Relaxed structures: Ge9Si2C5

In Ge9Si2C5, every Ge atom was replaced by Sn or Pb. Each began in the structure of Ge9Si2C5, and the atoms and the lattice relaxed within its symmetry.

Ge9Si2C5 (Pm), unstable to distortion according to a learned potential, relaxed in r2SCAN+rVV10 (VASP) (doubtful: it relaxed to a cell whose proportions differ from the given one's by over 8%):
{"group": "Pm", "cell": {"a": 7.062, "b": 3.157, "c": 11.919, "beta": 96.67}, "sites": [["C", "1a", 0.0458, 0, 0.0386], ["C", "1a", 0.4875, 0, 0.839], ["C", "1a", 0.9167, 0, 0.9439], ["C", "1b", 0.4518, 0.5, 0.4093], ["C", "1b", 0.5406, 0.5, 0.8952], ["Ge", "1a", 0.0101, 0, 0.6138], ["Ge", "1a", 0.3397, 0, 0.694], ["Ge", "1a", 0.5765, 0, 0.3488], ["Ge", "1a", 0.7249, 0, 0.1711], ["Ge", "1a", 0.9461, 0, 0.4073], ["Ge", "1b", 0.1686, 0.5, 0.1107], ["Ge", "1b", 0.1825, 0.5, 0.3261], ["Ge", "1b", 0.4976, 0.5, 0.0593], ["Ge", "1b", 0.4994, 0.5, 0.5764], ["Si", "1b", 0.8045, 0.5, 0.8817], ["Si", "1b", 0.8076, 0.5, 0.6849]]}

Ge9Si2C5 (Pm), unstable to distortion according to a learned potential, relaxed in LDA (SIESTA):
{"group": "Pm", "cell": {"a": 7.334, "b": 3.041, "c": 11.817, "beta": 96.77}, "sites": [["C", "1a", 0.0588, 0, 0.0388], ["C", "1a", 0.4929, 0, 0.8381], ["C", "1a", 0.9123, 0, 0.953], ["C", "1b", 0.4502, 0.5, 0.4101], ["C", "1b", 0.5433, 0.5, 0.8919], ["Ge", "1a", 0.0072, 0, 0.6083], ["Ge", "1a", 0.331, 0, 0.697], ["Ge", "1a", 0.5665, 0, 0.3455], ["Ge", "1a", 0.7335, 0, 0.1729], ["Ge", "1a", 0.9314, 0, 0.3953], ["Ge", "1b", 0.1816, 0.5, 0.109], ["Ge", "1b", 0.193, 0.5, 0.325], ["Ge", "1b", 0.4991, 0.5, 0.0585], ["Ge", "1b", 0.4992, 0.5, 0.5769], ["Si", "1b", 0.7981, 0.5, 0.6902], ["Si", "1b", 0.8018, 0.5, 0.8893]]}
